Relaxed structures: GaAlN2

In GaAlN2, one Ga atom in 9 was replaced by B, Zn or In. All runs used one cell of 36 atoms, in which the atoms and the lattice relaxed.

GaAlN2 (P3m1), relaxed in r2SCAN (GPAW):
{"group": "P3m1", "cell": {"a": 3.162, "c": 5.122}, "sites": [["Al", "1a", 0, 0, 0.4997], ["Ga", "1c", "2/3", "1/3", 0.0022], ["N", "1a", 0, 0, 0.8691], ["N", "1c", "2/3", "1/3", 0.389]]}

B substituting for Ga in GaAlN2 (P3m1), 1 in 9, relaxed in PBE (Quantum ESPRESSO):
{"group": "R3m", "cell": {"a": 9.414, "c": 15.255}, "sites": [["Al", "9b", 0.217, 0.1085, 0.2811], ["Al", "9b", 0.219, 0.1095, 0.6064], ["Al", "9b", 0.222, 0.111, 0.945], ["B", "3a", 0, 0, 0.4458], ["Ga", "3a", 0, 0, 0.1121], ["Ga", "3a", 0, 0, 0.7785], ["Ga", "18c", 0.0019, 0.3296, 0.4451], ["N", "3a", 0, 0, 0.2391], ["N", "3a", 0, 0, 0.5557], ["N", "3a", 0, 0, 0.9069], ["N", "9b", 0.1909, 0.0955, 0.4082], ["N", "9b", 0.2201, 0.11, 0.7318], ["N", "9b", 0.2218, 0.4435, 0.7355], ["N", "18c", 0.0019, 0.3336, 0.908]]}

Zn substituting for Ga in GaAlN2 (P3m1), 1 in 9, relaxed in PBE (Quantum ESPRESSO):
{"group": "R3m", "cell": {"a": 9.509, "c": 15.515}, "sites": [["Al", "9b", 0.2209, 0.1105, 0.6114], ["Al", "9b", 0.2221, 0.4441, 0.6108], ["Al", "9b", 0.2222, 0.4443, 0.9441], ["Ga", "3a", 0, 0, 0.1117], ["Ga", "3a", 0, 0, 0.7783], ["Ga", "18c", 0.0013, 0.3346, 0.1123], ["N", "3a", 0, 0, 0.2393], ["N", "3a", 0, 0, 0.578], ["N", "3a", 0, 0, 0.9066], ["N", "9b", 0.2193, 0.4385, 0.066], ["N", "9b", 0.2218, 0.4436, 0.4018], ["N", "9b", 0.2221, 0.4442, 0.7345], ["N", "18c", 0.0004, 0.3337, 0.2398], ["Zn", "3a", 0, 0, 0.4475]]}

In substituting for Ga in GaAlN2 (P3m1), 1 in 9, relaxed in PBE (Quantum ESPRESSO):
{"group": "R3m", "cell": {"a": 9.574, "c": 15.542}, "sites": [["Al", "9b", 0.2209, 0.4419, 0.9427], ["Al", "9b", 0.2214, 0.4428, 0.2802], ["Al", "9b", 0.2221, 0.4442, 0.6109], ["Ga", "3a", 0, 0, 0.1112], ["Ga", "3a", 0, 0, 0.7784], ["Ga", "18c", 0.0025, 0.3344, 0.7784], ["In", "3a", 0, 0, 0.4454], ["N", "3a", 0, 0, 0.2405], ["N", "3a", 0, 0, 0.5832], ["N", "3a", 0, 0, 0.9069], ["N", "9b", 0.2143, 0.4286, 0.0642], ["N", "9b", 0.2215, 0.4431, 0.403], ["N", "9b", 0.2221, 0.111, 0.0678], ["N", "18c", 0, 0.3322, 0.5729]]}

In substituting for Ga in GaAlN2 (P3m1), 1 in 9, relaxed in r2SCAN (GPAW):
{"group": "R3m", "cell": {"a": 9.536, "c": 15.466}, "sites": [["Al", "9b", 0.221, 0.442, 0.276], ["Al", "9b", 0.2215, 0.443, 0.6135], ["Al", "9b", 0.2221, 0.4443, 0.9441], ["Ga", "3a", 0, 0, 0.1118], ["Ga", "3a", 0, 0, 0.4447], ["Ga", "18c", 0.0024, 0.3344, 0.1119], ["In", "3a", 0, 0, 0.779], ["N", "3a", 0, 0, 0.2407], ["N", "3a", 0, 0, 0.5742], ["N", "3a", 0, 0, 0.9165], ["N", "9b", 0.2152, 0.4303, 0.3972], ["N", "9b", 0.2216, 0.4432, 0.7358], ["N", "9b", 0.2219, 0.111, 0.4004], ["N", "18c", 0.0011, 0.3344, 0.5735]]}
